Relaxed structures: CuAu2Te4

Films of CuAu2Te4 were cut with (001) or (110) faces. Each has the bulk's composition, and bare surfaces. Indices refer to the conventional cell of the ordered crystal (C2/m). The in-plane lattice was held at the bulk's, and all atoms relaxed.

CuAu2Te4 (C2/m), relaxed in AM05 (SIESTA):
{"group": "C2/m", "cell": {"a": 12.942, "b": 4.287, "c": 7.46, "beta": 125.11}, "sites": [["Au", "4i", 0.2468, 0.5, 0.7398], ["Cu", "2a", 0, 0, 0], ["Te", "4i", 0.108, 0, 0.4518], ["Te", "4i", 0.1124, 0.5, 0.94]]}

The (001) surface of CuAu2Te4 (C2/m), 12.1 Å film, relaxed in PBEsol (our DFT code):
14
Lattice="4.2455 0 0 -2.1227 6.4243 0 0 0 22.4788" pbc="T T F"
Te 2.123 4.677 6.482
Au 2.123 0.083 6.803
Te 0 1.826 6.883
Cu 0 4.234 8.163
Au 0 2.074 9.71
Te 2.123 0.186 9.825
Te 2.123 4.049 9.986
Te 0 2.209 12.492
Te 0 6.072 12.654
Au 2.123 4.184 12.769
Cu 2.123 2.025 14.316
Te 2.123 4.432 15.596
Au 0 6.175 15.676
Te 0 1.581 15.997

The (001) surface of CuAu2Te4 (C2/m), 12.1 Å film, relaxed in AM05 (SIESTA):
14
Lattice="4.2855 0 0 -2.1427 6.4809 0 0 0 22.4788" pbc="T T F"
Te 2.143 4.682 6.423
Au 2.143 0.061 6.751
Te 0 1.838 6.839
Cu 0 4.288 8.162
Au 0 2.084 9.684
Te 2.143 0.18 9.808
Te 2.143 4.075 9.975
Te 0 2.238 12.504
Te 0 6.133 12.671
Au 2.143 4.229 12.795
Cu 2.143 2.025 14.317
Te 2.143 4.476 15.64
Au 0 6.252 15.728
Te 0 1.632 16.056

The (110) surface of CuAu2Te4 (C2/m), 7.9 Å film, relaxed in PBEsol (our DFT code):
14
Lattice="6.7659 0.0001 0 -2.7518 6.185 0 0 0 19.9877" pbc="T T F"
Te 3.356 5.397 6.332
Au 3.125 2.798 6.833
Te 3.061 0.155 6.852
Cu 2.131 5.666 8.48
Au -1.971 5.971 8.638
Te 0.98 2.558 8.792
Te 5.015 3.251 9.084
Te 1.769 5.528 10.904
Te 1.79 0.035 11.196
Au 1.989 2.808 11.35
Cu 4.653 3.113 11.507
Te -0.291 2.438 13.136
Au 3.659 5.981 13.155
Te 3.428 3.382 13.656

The (110) surface of CuAu2Te4 (C2/m), 7.9 Å film, relaxed in AM05 (SIESTA):
14
Lattice="6.8259 0.0211 0 -2.757 6.2362 0 0 0 19.9877" pbc="T T F"
Te 3.324 5.608 6.167
Te 3.136 0.27 6.775
Au 3.03 2.978 6.894
Cu 2.045 5.201 8.347
Au -2.081 6.05 8.549
Te 0.903 2.629 8.89
Te 4.951 3.344 9.148
Te 1.921 5.541 10.84
Te -0.857 6.234 11.098
Au 2.127 2.813 11.439
Cu 4.826 3.684 11.641
Au 3.842 5.907 13.093
Te -0.333 2.357 13.212
Te 3.548 3.276 13.821
